Relaxed structures: HfZrTiN3

In HfZrTiN3, every Ti atom was replaced by Al or Si. Each began in the structure of HfZrTiN3, and the atoms and the lattice relaxed within its symmetry.

HfZrAlN3 (I4mm), relaxed in r2SCAN:
{"group": "I4mm", "cell": {"a": 3.133, "c": 13.305}, "sites": [["Al", "2a", 0, 0, 0.0002], ["Hf", "2a", 0, 0, 0.3329], ["N", "2a", 0, 0, 0.1507], ["N", "2a", 0, 0, 0.4987], ["N", "2a", 0, 0, 0.8502], ["Zr", "2a", 0, 0, 0.6675]]}

HfZrSiN3 (I4mm), unstable to distortion according to a learned potential, relaxed in r2SCAN:
{"group": "I4mm", "cell": {"a": 3.114, "c": 13.3}, "sites": [["Hf", "2a", 0, 0, 0.3313], ["N", "2a", 0, 0, 0.134], ["N", "2a", 0, 0, 0.4987], ["N", "2a", 0, 0, 0.8656], ["Si", "2a", 0, 0, 0.0002], ["Zr", "2a", 0, 0, 0.6702]]}
